In3AlAsP2Sb (Ima2)

In3AlAsP2Sb was modelled from Ga3AlP3Sb (Amm2; itself made from GaP by substitution) by replacing Ga by In, then replacing 33.3% of the P by As in an ordered pattern.

How was it computed?
r2SCAN: meta-GGA DFT (VASP), gave the structure
HSE06: hybrid DFT (VASP), at the r2SCAN geometry
PBE: plane-wave DFT (GPAW), relaxed for itself

Computing times, on virtual CPUs of a shared server
Method | k-points | One run
r2SCAN (VASP) | 4×4×4 | not given
PBE (GPAW) | 4×4×4 | 4.3 min on 8 CPUs
HSE06 (VASP) | 2×2×2 | not given
One run is the wall time to compute the 16-atom cell from scratch, at fixed geometry with those k-points, plus any analysis of its bands, orbitals and charges, which differs between methods.

The formation energy's elemental references include orthorhombic P.

Where are the atoms?
The crystal is orthorhombic (Ima2). Its primitive cell in extended XYZ format, in Å:
16
Lattice="0 8.4839 0 -4.263 -4.242 6.0189 4.263 -4.242 6.0189" pbc="T T T"
Al 2.131 -4.191 6.169
Al -2.131 -4.292 6.169
P -2.131 2.196 7.469
P 0 0 4.519
P 0 -4.242 10.538
P 2.131 -2.196 7.469
As 2.131 2.203 7.461
As -2.131 -2.203 7.461
In -0.03 2.02 2.956
In 0.03 -2.222 8.975
In -2.131 0.031 5.978
In 2.131 -0.031 5.978
In 0.03 -2.02 2.956
In -0.03 -6.262 8.975
Sb 0 0 10.644
Sb 0 4.242 4.625

What does the calculation predict?
Property | r2SCAN | HSE06 | PBE
Band gap (eV) | 0.53 | 0.89 | 0.06
Formation energy (eV/atom) | −0.365 | n/a | −0.250
Volume per atom (Å³) | 27.21 | n/a | 27.85
Harmonic-mean electron mass (m_e) | 0.066 | n/a | n/a

In r2SCAN the gap is direct in this ordered cell; the valence edge is mainly Sb p and P p; the conduction edge is mainly In s and P s. The tight-binding model GFN1-xTB has no result, as it failed a test of convergence.

What is known of its stability?
At 0 K, the machine-learned potential PET-MAD-S 1.6 finds no imaginary vibration at the zone centre.